Relaxed structures: HfZrO4

Films of HfZrO4 with (100) faces were cut to different thicknesses. Each has the bulk's composition, and bare surfaces. Indices refer to the conventional cell of the ordered crystal (Cmmm). On the tetragonal axes of the simpler crystal in which Zr and Hf aren't told apart, (100) is of the type {110}. The in-plane lattice was held at the bulk's, and all atoms relaxed.

HfZrO4 (Cmmm), relaxed in PBE (CP2K):
{"group": "Cmmm", "cell": {"a": 6.862, "b": 6.874, "c": 3.244}, "sites": [["Hf", "2a", 0, 0, 0], ["O", "4g", 0.1963, 0.5, 0], ["O", "4j", 0, 0.1915, 0.5], ["Zr", "2c", 0, 0.5, 0.5]]}

The (100) surface of HfZrO4 (Cmmm), 3.4 Å film, relaxed in r2SCAN (VASP):
6
Lattice="6.8583 0 0 0 3.2325 0 0 0 15.6789" pbc="T T F"
O 0 0 6.553
Hf 3.429 0 7.839
Zr 0 1.616 7.839
O 2.208 1.616 7.839
O 4.651 1.616 7.839
O 0 0 9.126

The (100) surface of HfZrO4 (Cmmm), 3.4 Å film, relaxed in PBE (CP2K):
6
Lattice="6.8744 0 0 0 3.2436 0 0 0 15.6789" pbc="T T F"
O 0 0 6.553
Hf 3.437 0 7.839
Zr 0 1.622 7.839
O 2.217 1.622 7.839
O 4.657 1.622 7.839
O 0 0 9.126

The (100) surface of HfZrO4 (Cmmm), 6.8 Å film, relaxed in r2SCAN (VASP):
12
Lattice="6.8583 0 0 0 3.2325 0 0 0 19.0926" pbc="T T F"
O 0 0 6.371
Zr 0 1.616 7.485
O 2.147 1.616 7.76
O 4.711 1.616 7.76
Hf 3.429 0 8.117
O 0 0 9.071
O 3.429 0 10.021
Hf 0 0 10.975
O 1.282 1.616 11.333
O 5.576 1.616 11.333
Zr 3.429 1.616 11.608
O 3.429 0 12.722

The (100) surface of HfZrO4 (Cmmm), 6.8 Å film, relaxed in PBE (CP2K):
12
Lattice="6.8744 0 0 0 3.2436 0 0 0 19.0926" pbc="T T F"
O 0 0 6.369
Zr 0 1.622 7.482
O 2.158 1.622 7.756
O 4.717 1.622 7.756
Hf 3.437 0 8.113
O 0 0 9.077
O 3.437 0 10.016
Hf 0 0 10.98
O 1.28 1.622 11.337
O 5.595 1.622 11.337
Zr 3.437 1.622 11.611
O 3.437 0 12.724

The (100) surface of HfZrO4 (Cmmm), 10.2 Å film, relaxed in r2SCAN (VASP):
18
Lattice="6.8583 0 0 0 3.2325 0 0 0 22.5062" pbc="T T F"
O 0 0 6.531
Zr 0 1.616 7.673
O 2.175 1.616 7.689
O 4.683 1.616 7.689
Hf 3.429 0 7.942
O 0 0 9.205
O 3.429 0 9.899
Hf 0 0 11.253
O 1.369 1.616 11.253
Zr 3.429 1.616 11.253
O 5.49 1.616 11.253
O 3.429 0 12.607
O 0 0 13.302
Hf 3.429 0 14.564
Zr 0 1.616 14.833
O 2.175 1.616 14.817
O 4.683 1.616 14.817
O 0 0 15.975

The (100) surface of HfZrO4 (Cmmm), 10.2 Å film, relaxed in PBE (CP2K):
18
Lattice="6.8744 0 0 0 3.2436 0 0 0 22.5062" pbc="T T F"
O 0 0 6.53
Zr 0 1.622 7.671
O 2.189 1.622 7.68
O 4.686 1.622 7.68
Hf 3.437 0 7.932
O 0 0 9.207
O 3.437 0 9.895
Hf 0 0 11.253
O 1.37 1.622 11.253
Zr 3.437 1.622 11.253
O 5.504 1.622 11.253
O 3.437 0 12.611
O 0 0 13.299
Hf 3.437 0 14.574
Zr 0 1.622 14.835
O 2.189 1.622 14.826
O 4.686 1.622 14.826
O 0 0 15.976

The (100) surface of HfZrO4 (Cmmm), 13.7 Å film, relaxed in r2SCAN (VASP):
24
Lattice="6.8583 0 0 0 3.2325 0 0 0 25.9199" pbc="T T F"
O 0 0 6.397
Zr 0 1.616 7.524
O 2.164 1.616 7.711
O 4.695 1.616 7.711
Hf 3.429 0 8.033
O 0 0 9.08
O 3.429 0 9.966
Hf 0 0 11.044
O 1.335 1.616 11.215
O 5.523 1.616 11.215
Zr 3.429 1.616 11.427
O 3.429 0 12.671
O 0 0 13.249
Zr 0 1.616 14.493
O 2.094 1.616 14.704
O 4.764 1.616 14.704
Hf 3.429 0 14.876
O 0 0 15.954
O 3.429 0 16.84
Hf 0 0 17.887
O 1.266 1.616 18.209
O 5.593 1.616 18.209
Zr 3.429 1.616 18.396
O 3.429 0 19.523

The (100) surface of HfZrO4 (Cmmm), 13.7 Å film, relaxed in PBE (CP2K):
24
Lattice="6.8744 0 0 0 3.2436 0 0 0 25.9199" pbc="T T F"
O 0 0 6.378
Zr 0 1.622 7.505
O 2.174 1.622 7.694
O 4.7 1.622 7.694
Hf 3.437 0 8.015
O 0 0 9.069
O 3.437 0 9.947
Hf 0 0 11.026
O 1.331 1.622 11.206
O 5.544 1.622 11.206
Zr 3.437 1.622 11.421
O 3.437 0 12.658
O 0 0 13.262
Zr 0 1.622 14.498
O 2.107 1.622 14.714
O 4.768 1.622 14.714
Hf 3.437 0 14.894
O 0 0 15.973
O 3.437 0 16.851
Hf 0 0 17.905
O 1.263 1.622 18.226
O 5.612 1.622 18.226
Zr 3.437 1.622 18.415
O 3.437 0 19.542
